Relaxed structures: SrCaTi2O6

One point defect at a time was put into SrCaTi2O6: Sr-on-Ca antisite; Ti vacancy. The perfect cell has 40 atoms. Its lattice was held, and the atoms relaxed.

A neutral Sr-on-Ca antisite in SrCaTi2O6 (I-42m), 40-atom cell, relaxed in r2SCAN (VASP):
{"group": "I-4m2", "cell": {"a": 7.697, "c": 15.683}, "sites": [["Ca", "2a", 0, 0, 0], ["Ca", "2c", 0, 0.5, 0.25], ["Ca", "2d", 0, 0.5, 0.75], ["O", "8g", 0.2472, 0.2472, 0], ["O", "8h", 0.2412, 0.2588, 0.25], ["O", "8i", 0, 0.205, 0.1203], ["O", "8i", 0, 0.2151, 0.6247], ["O", "8i", 0, 0.2908, 0.8674], ["O", "8i", 0, 0.2916, 0.374], ["Sr", "2b", 0, 0, 0.5], ["Sr", "4e", 0, 0, 0.2497], ["Sr", "4f", 0, 0.5, 0.5021], ["Ti", "16j", 0.248, 0.2496, 0.1256]]}
